Relaxed structures: In5Sb4As

A uniaxial stress strained In5Sb4As along [0001]. Positive strain is tensile. Indices refer to the conventional cell of the ordered crystal (R3m). On the cubic axes of the simpler crystal in which Sb and As aren't told apart, [0001] is of the type <111>. The atoms and the rest of the lattice relaxed, so that the only stress is the imposed one.

In5Sb4As (R3m), -3% uniaxial strain along [0001], relaxed in PBEsol (VASP):
{"group": "R3m", "cell": {"a": 4.588, "c": 54.062}, "sites": [["As", "3a", 0, 0, 0.6509], ["In", "3a", 0, 0, 0.2011], ["In", "3a", 0, 0, 0.3981], ["In", "3a", 0, 0, 0.6025], ["In", "3a", 0, 0, 0.7996], ["In", "3a", 0, 0, 0.9965], ["Sb", "3a", 0, 0, 0.0482], ["Sb", "3a", 0, 0, 0.2525], ["Sb", "3a", 0, 0, 0.4496], ["Sb", "3a", 0, 0, 0.8511]]}

In5Sb4As (R3m), -1.5% uniaxial strain along [0001], relaxed in PBEsol (VASP):
{"group": "R3m", "cell": {"a": 4.57, "c": 54.898}, "sites": [["As", "3a", 0, 0, 0.6506], ["In", "3a", 0, 0, 0.2013], ["In", "3a", 0, 0, 0.3984], ["In", "3a", 0, 0, 0.6027], ["In", "3a", 0, 0, 0.7998], ["In", "3a", 0, 0, 0.9967], ["Sb", "3a", 0, 0, 0.048], ["Sb", "3a", 0, 0, 0.2522], ["Sb", "3a", 0, 0, 0.4494], ["Sb", "3a", 0, 0, 0.8508]]}

In5Sb4As (R3m), +1.5% uniaxial strain along [0001], relaxed in PBEsol (VASP):
{"group": "R3m", "cell": {"a": 4.537, "c": 56.57}, "sites": [["As", "3a", 0, 0, 0.3499], ["In", "3a", 0, 0, 0.0028], ["In", "3a", 0, 0, 0.1997], ["In", "3a", 0, 0, 0.3969], ["In", "3a", 0, 0, 0.6012], ["In", "3a", 0, 0, 0.7983], ["Sb", "3a", 0, 0, 0.1496], ["Sb", "3a", 0, 0, 0.551], ["Sb", "3a", 0, 0, 0.7482], ["Sb", "3a", 0, 0, 0.9523]]}

In5Sb4As (R3m), +3% uniaxial strain along [0001], relaxed in PBEsol (VASP):
{"group": "R3m", "cell": {"a": 4.523, "c": 57.406}, "sites": [["As", "3a", 0, 0, 0.3502], ["In", "3a", 0, 0, 0.0026], ["In", "3a", 0, 0, 0.1996], ["In", "3a", 0, 0, 0.3968], ["In", "3a", 0, 0, 0.601], ["In", "3a", 0, 0, 0.7981], ["Sb", "3a", 0, 0, 0.1497], ["Sb", "3a", 0, 0, 0.5511], ["Sb", "3a", 0, 0, 0.7484], ["Sb", "3a", 0, 0, 0.9525]]}

In5Sb4As (R3m), +3% uniaxial strain along [0001], other dimensions held, relaxed in PBEsol (VASP):
{"group": "R3m", "cell": {"a": 4.553, "c": 57.406}, "sites": [["As", "3a", 0, 0, 0.6499], ["In", "3a", 0, 0, 0.2018], ["In", "3a", 0, 0, 0.399], ["In", "3a", 0, 0, 0.6031], ["In", "3a", 0, 0, 0.8003], ["In", "3a", 0, 0, 0.9973], ["Sb", "3a", 0, 0, 0.0476], ["Sb", "3a", 0, 0, 0.2517], ["Sb", "3a", 0, 0, 0.449], ["Sb", "3a", 0, 0, 0.8503]]}
